Relaxed structures: NbWSe4

In a sheet of NbWSe4, every Se atom was replaced by S or Te. Each began in the structure of NbWSe4, and the atoms and the in-plane lattice relaxed within its symmetry.

A sheet of NbWS4, held on the lattice of NbWSe4, relaxed in PBE (CP2K):
6
Lattice="5.9123 0 0 0 3.4112 0 0 0 16.4306" pbc="T T F"
S 1.914 0 6.719
S 4.964 1.706 6.69
Nb 3.962 0 8.216
W 0.956 1.706 8.216
S 1.914 0 9.713
S 4.964 1.706 9.742
